Relaxed structures: PtS2

In PtS2, one S atom in 18 was replaced by Si, Sb or Bi. All runs used one cell of 27 atoms, in which the atoms and the lattice relaxed.

PtS2 (P-3m1), relaxed in r2SCAN+D3(BJ) (our DFT code) (doubtful: the k-mesh, or the interpolation on it, may be too coarse):
{"group": "P-3m1", "cell": {"a": 3.547, "c": 5.167}, "sites": [["Pt", "1a", 0, 0, 0], ["S", "2d", "1/3", "2/3", 0.763]]}

PtS2 (P-3m1), relaxed in r2SCAN+D3(BJ)-ATM (our DFT code) (doubtful: the k-mesh, or the interpolation on it, may be too coarse):
{"group": "P-3m1", "cell": {"a": 3.547, "c": 5.284}, "sites": [["Pt", "1a", 0, 0, 0], ["S", "2d", "1/3", "2/3", 0.7675]]}

Si substituting for S in PtS2 (P-3m1), 1 in 18, relaxed in r2SCAN+D3(BJ) (our DFT code) (doubtful: the k-mesh, or the interpolation on it, may be too coarse):
{"group": "R3m", "cell": {"a": 10.693, "c": 14.492}, "sites": [["Pt", "9b", 0.1068, 0.2137, 0.9044], ["Pt", "9b", 0.1102, 0.2203, 0.2113], ["Pt", "9b", 0.1109, 0.2219, 0.5561], ["S", "3a", 0, 0, 0.2947], ["S", "3a", 0, 0, 0.6374], ["S", "9b", 0.1989, 0.0995, 0.1159], ["S", "9b", 0.2126, 0.1063, 0.8181], ["S", "9b", 0.2181, 0.109, 0.4698], ["S", "18c", 0.0029, 0.3424, 0.9712], ["Si", "3a", 0, 0, 0.0137]]}

Si substituting for S in PtS2 (P-3m1), 1 in 18, relaxed in rVV10 (our DFT code):
{"group": "R3m", "cell": {"a": 10.899, "c": 14.686}, "sites": [["Pt", "9b", 0.1066, 0.2133, 0.9036], ["Pt", "9b", 0.1102, 0.2203, 0.212], ["Pt", "9b", 0.111, 0.2219, 0.5559], ["S", "3a", 0, 0, 0.2963], ["S", "3a", 0, 0, 0.6378], ["S", "9b", 0.1988, 0.0994, 0.1163], ["S", "9b", 0.2128, 0.1064, 0.8169], ["S", "9b", 0.2186, 0.1093, 0.4693], ["S", "18c", 0.0028, 0.3416, 0.9716], ["Si", "3a", 0, 0, 0.0145]]}

Si substituting for S in PtS2 (P-3m1), 1 in 18, relaxed in BEEF-vdW (VASP):
{"group": "R3m", "cell": {"a": 10.812, "c": 15.165}, "sites": [["Pt", "9b", 0.106, 0.2121, 0.9078], ["Pt", "9b", 0.1101, 0.2202, 0.2083], ["Pt", "9b", 0.1108, 0.2217, 0.5567], ["S", "3a", 0, 0, 0.2879], ["S", "3a", 0, 0, 0.6351], ["S", "9b", 0.1981, 0.099, 0.1136], ["S", "9b", 0.2112, 0.1056, 0.8234], ["S", "9b", 0.2165, 0.1082, 0.4722], ["S", "18c", 0.0039, 0.3451, 0.9684], ["Si", "3a", 0, 0, 0.0205]]}

Si substituting for S in PtS2 (P-3m1), 1 in 18, relaxed in r2SCAN+D3(BJ)-ATM (our DFT code) (doubtful: the k-mesh, or the interpolation on it, may be too coarse):
{"group": "R3m", "cell": {"a": 10.7, "c": 14.641}, "sites": [["Pt", "9b", 0.1067, 0.2134, 0.9053], ["Pt", "9b", 0.1101, 0.2203, 0.2105], ["Pt", "9b", 0.1109, 0.2218, 0.5563], ["S", "3a", 0, 0, 0.2928], ["S", "3a", 0, 0, 0.6368], ["S", "9b", 0.1989, 0.0994, 0.1155], ["S", "9b", 0.2122, 0.1061, 0.8196], ["S", "9b", 0.2176, 0.1088, 0.4705], ["S", "18c", 0.0032, 0.3432, 0.9704], ["Si", "3a", 0, 0, 0.0148]]}

Si substituting for S in PtS2 (P-3m1), 1 in 18, relaxed in HSE06+D3(BJ) (our DFT code):
{"group": "R3m", "cell": {"a": 10.615, "c": 13.714}, "sites": [["Pt", "9b", 0.1074, 0.2148, 0.9005], ["Pt", "9b", 0.1102, 0.2203, 0.2148], ["Pt", "9b", 0.1111, 0.2221, 0.5555], ["S", "3a", 0, 0, 0.303], ["S", "3a", 0, 0, 0.6405], ["S", "9b", 0.1976, 0.0988, 0.1162], ["S", "9b", 0.2145, 0.1073, 0.8118], ["S", "9b", 0.2202, 0.1101, 0.4667], ["S", "18c", 0.0015, 0.3393, 0.975], ["Si", "3a", 0, 0, 0.0097]]}

Sb substituting for S in PtS2 (P-3m1), 1 in 18, spin-polarized, relaxed in r2SCAN+D3(BJ) (our DFT code) (doubtful: the k-mesh, or the interpolation on it, may be too coarse):
{"group": "R3m", "cell": {"a": 10.736, "c": 15.099}, "sites": [["Pt", "9b", 0.1067, 0.5533, 0.5613], ["Pt", "9b", 0.1108, 0.2215, 0.2155], ["Pt", "9b", 0.1109, 0.2218, 0.5559], ["S", "3a", 0, 0, 0.2951], ["S", "3a", 0, 0, 0.6347], ["S", "9b", 0.2147, 0.1074, 0.1307], ["S", "9b", 0.216, 0.108, 0.8164], ["S", "9b", 0.2193, 0.1096, 0.4739], ["S", "18c", 0.0022, 0.3408, 0.9681], ["Sb", "3a", 0, 0, 0.9999]]}

Sb substituting for S in PtS2 (P-3m1), 1 in 18, spin-polarized, relaxed in rVV10 (our DFT code):
{"group": "R3m", "cell": {"a": 10.948, "c": 15.245}, "sites": [["Pt", "9b", 0.1066, 0.5533, 0.5601], ["Pt", "9b", 0.1107, 0.2215, 0.2166], ["Pt", "9b", 0.1109, 0.2219, 0.5558], ["S", "3a", 0, 0, 0.2972], ["S", "3a", 0, 0, 0.6355], ["S", "9b", 0.2145, 0.1073, 0.1314], ["S", "9b", 0.2166, 0.1083, 0.8146], ["S", "9b", 0.2199, 0.11, 0.4734], ["S", "18c", 0.002, 0.3397, 0.9688], ["Sb", "3a", 0, 0, 0.9987]]}

Sb substituting for S in PtS2 (P-3m1), 1 in 18, spin-polarized, relaxed in BEEF-vdW (VASP):
{"group": "R3m", "cell": {"a": 10.853, "c": 16.083}, "sites": [["Pt", "9b", 0.1069, 0.5535, 0.5628], ["Pt", "9b", 0.1106, 0.2211, 0.2141], ["Pt", "9b", 0.1108, 0.2217, 0.556], ["S", "3a", 0, 0, 0.2893], ["S", "3a", 0, 0, 0.6304], ["S", "9b", 0.2148, 0.1074, 0.1333], ["S", "9b", 0.215, 0.1075, 0.8218], ["S", "9b", 0.2189, 0.1095, 0.4775], ["S", "18c", 0.0025, 0.3423, 0.9642], ["Sb", "3a", 0, 0, 0.9987]]}

Sb substituting for S in PtS2 (P-3m1), 1 in 18, spin-polarized, relaxed in r2SCAN+D3(BJ)-ATM (our DFT code) (doubtful: the k-mesh, or the interpolation on it, may be too coarse):
{"group": "R3m", "cell": {"a": 10.741, "c": 15.285}, "sites": [["Pt", "9b", 0.1067, 0.5534, 0.5618], ["Pt", "9b", 0.1107, 0.2215, 0.2151], ["Pt", "9b", 0.1109, 0.2218, 0.5559], ["S", "3a", 0, 0, 0.2937], ["S", "3a", 0, 0, 0.6337], ["S", "9b", 0.2149, 0.1075, 0.1312], ["S", "9b", 0.2157, 0.1078, 0.8177], ["S", "9b", 0.2192, 0.1096, 0.4747], ["S", "18c", 0.0023, 0.3412, 0.9672], ["Sb", "3a", 0, 0, 0.9997]]}

Bi substituting for S in PtS2 (P-3m1), 1 in 18, spin-polarized, relaxed in r2SCAN+D3(BJ) (our DFT code) (doubtful: the k-mesh, or the interpolation on it, may be too coarse):
{"group": "R3m", "cell": {"a": 10.735, "c": 15.534}, "sites": [["Bi", "3a", 0, 0, 0.0021], ["Pt", "9b", 0.1048, 0.5524, 0.5601], ["Pt", "9b", 0.1108, 0.2216, 0.2157], ["Pt", "9b", 0.1109, 0.2218, 0.5558], ["S", "3a", 0, 0, 0.2933], ["S", "3a", 0, 0, 0.6327], ["S", "9b", 0.2158, 0.1079, 0.1333], ["S", "9b", 0.2158, 0.1079, 0.8182], ["S", "9b", 0.2193, 0.1096, 0.4758], ["S", "18c", 0.0023, 0.3409, 0.9659]]}

Bi substituting for S in PtS2 (P-3m1), 1 in 18, spin-polarized, relaxed in rVV10 (our DFT code):
{"group": "R3m", "cell": {"a": 10.951, "c": 15.592}, "sites": [["Bi", "3a", 0, 0, 0.0017], ["Pt", "9b", 0.1049, 0.5525, 0.5589], ["Pt", "9b", 0.1108, 0.2216, 0.2168], ["Pt", "9b", 0.1109, 0.2219, 0.5556], ["S", "3a", 0, 0, 0.2958], ["S", "3a", 0, 0, 0.6338], ["S", "9b", 0.2154, 0.1077, 0.1334], ["S", "9b", 0.2164, 0.1082, 0.816], ["S", "9b", 0.22, 0.11, 0.4749], ["S", "18c", 0.0021, 0.3397, 0.967]]}

Bi substituting for S in PtS2 (P-3m1), 1 in 18, spin-polarized, relaxed in BEEF-vdW (VASP):
{"group": "R3m", "cell": {"a": 10.855, "c": 16.659}, "sites": [["Bi", "3a", 0, 0, 0.0026], ["Pt", "9b", 0.1056, 0.5528, 0.5619], ["Pt", "9b", 0.1106, 0.2212, 0.2141], ["Pt", "9b", 0.1108, 0.2217, 0.5557], ["S", "3a", 0, 0, 0.2868], ["S", "3a", 0, 0, 0.6278], ["S", "9b", 0.2146, 0.1073, 0.8241], ["S", "9b", 0.2152, 0.1076, 0.1359], ["S", "9b", 0.2188, 0.1094, 0.4799], ["S", "18c", 0.0025, 0.3425, 0.9613]]}

Bi substituting for S in PtS2 (P-3m1), 1 in 18, spin-polarized, relaxed in r2SCAN+D3(BJ)-ATM (our DFT code) (doubtful: the k-mesh, or the interpolation on it, may be too coarse):
{"group": "R3m", "cell": {"a": 10.739, "c": 15.734}, "sites": [["Bi", "3a", 0, 0, 0.0021], ["Pt", "9b", 0.105, 0.5525, 0.5606], ["Pt", "9b", 0.1108, 0.2215, 0.2153], ["Pt", "9b", 0.1109, 0.2218, 0.5557], ["S", "3a", 0, 0, 0.2919], ["S", "3a", 0, 0, 0.6317], ["S", "9b", 0.2155, 0.1077, 0.8195], ["S", "9b", 0.2158, 0.1079, 0.1338], ["S", "9b", 0.2192, 0.1096, 0.4766], ["S", "18c", 0.0023, 0.3413, 0.9649]]}
